Relaxed structures: La2Fe2Al2C

In La2Fe2Al2C, a fraction x of the Al atoms was replaced by Si. Every composition used one cell of 7 atoms with 2 of these sites, and the atoms and the lattice relaxed.

La2Fe2Al2C (C2/m), relaxed in OFR2 (VASP):
{"group": "C2/m", "cell": {"a": 11.086, "b": 4.165, "c": 7.378, "beta": 130.43}, "sites": [["Al", "4i", 0.1758, 0, 0.6041], ["C", "2a", 0, 0, 0], ["Fe", "4i", 0.1879, 0, 0.2918], ["La", "4i", 0.0553, 0.5, 0.8236]]}

La2Fe2Al2C (C2/m), relaxed in HISS (our DFT code):
{"group": "C2/m", "cell": {"a": 11.429, "b": 4.096, "c": 7.457, "beta": 130.24}, "sites": [["Al", "4i", 0.1881, 0, 0.7671], ["C", "2a", 0, 0, 0], ["Fe", "4i", 0.1814, 0, 0.0742], ["La", "4i", 0.0472, 0.5, 0.2831]]}

La2Fe2AlSiC (Cm), relaxed in PBEsol (our DFT code):
{"group": "Cm", "cell": {"a": 10.93, "b": 4.089, "c": 7.255, "beta": 131.06}, "sites": [["Al", "2a", 0.3306, 0.5, 0.3995], ["C", "2a", 0.4992, 0.5, 0.9967], ["Fe", "2a", 0.1867, 0, 0.3013], ["Fe", "2a", 0.3035, 0.5, 0.7005], ["La", "2a", 0.0628, 0.5, 0.8261], ["La", "2a", 0.4415, 0, 0.1715], ["Si", "2a", 0.1757, 0, 0.6043]]}

La2Fe2AlSiC (Cm), relaxed in r2SCAN+rVV10 (our DFT code):
{"group": "Cm", "cell": {"a": 11.113, "b": 4.097, "c": 7.272, "beta": 130.16}, "sites": [["Al", "2a", 0.32, 0.5, 0.2488], ["C", "2a", 0.4991, 0.5, 0.0012], ["Fe", "2a", 0.1842, 0, 0.0718], ["Fe", "2a", 0.3069, 0.5, 0.9083], ["La", "2a", 0.0587, 0.5, 0.2994], ["La", "2a", 0.4459, 0, 0.7113], ["Si", "2a", 0.1851, 0, 0.7593]]}

La2Fe2AlSiC (Cm), relaxed in OFR2 (VASP):
{"group": "Cm", "cell": {"a": 11.105, "b": 4.086, "c": 7.226, "beta": 130.22}, "sites": [["Al", "2a", 0.3214, 0.5, 0.2522], ["C", "2a", 0.4992, 0.5, 0.0016], ["Fe", "2a", 0.1857, 0, 0.0733], ["Fe", "2a", 0.3053, 0.5, 0.9063], ["La", "2a", 0.058, 0.5, 0.2983], ["La", "2a", 0.4469, 0, 0.7129], ["Si", "2a", 0.1835, 0, 0.7554]]}

La2Fe2AlSiC (Cm), relaxed in HSE06 (our DFT code):
{"group": "Cm", "cell": {"a": 11.095, "b": 4.085, "c": 7.258, "beta": 129.72}, "sites": [["Al", "2a", 0.3139, 0.5, 0.2403], ["C", "2a", 0.4994, 0.5, 0.0014], ["Fe", "2a", 0.1825, 0, 0.0697], ["Fe", "2a", 0.3083, 0.5, 0.9103], ["La", "2a", 0.0548, 0.5, 0.295], ["La", "2a", 0.4494, 0, 0.7148], ["Si", "2a", 0.1917, 0, 0.7684]]}

La2Fe2AlSiC (Cm), relaxed in HISS (our DFT code):
{"group": "Cm", "cell": {"a": 11.067, "b": 4.075, "c": 7.249, "beta": 129.58}, "sites": [["Al", "2a", 0.3106, 0.5, 0.2354], ["C", "2a", 0.4999, 0.5, 0.0019], ["Fe", "2a", 0.182, 0, 0.0686], ["Fe", "2a", 0.3088, 0.5, 0.9119], ["La", "2a", 0.0531, 0.5, 0.2938], ["La", "2a", 0.4502, 0, 0.7148], ["Si", "2a", 0.1953, 0, 0.7736]]}

La2Fe2Si2C (C2/m), relaxed in r2SCAN+rVV10 (our DFT code):
{"group": "C2/m", "cell": {"a": 10.896, "b": 3.991, "c": 7.088, "beta": 127.09}, "sites": [["C", "2a", 0, 0, 0], ["Fe", "4i", 0.1887, 0, 0.0779], ["La", "4i", 0.0553, 0.5, 0.3038], ["Si", "4i", 0.1924, 0, 0.7609]]}
